Relaxed structures: HfN

Films of HfN with (001) faces were cut to different thicknesses. Each has the bulk's composition, and bare surfaces. The in-plane lattice was held at the bulk's, and all atoms relaxed.

The (001) surface of HfN (Fm-3m), 13.6 Å film, relaxed in PBE (VASP):
12
Lattice="3.2064 0 0 0 3.2064 0 0 0 24.3363" pbc="T T F"
N 0 0 6.434
Hf 1.603 1.603 6.631
Hf 0 0 8.801
N 1.603 1.603 8.753
Hf 1.603 1.603 10.997
N 0 0 11.086
Hf 0 0 13.339
N 1.603 1.603 13.25
Hf 1.603 1.603 15.535
N 0 0 15.584
Hf 0 0 17.706
N 1.603 1.603 17.903
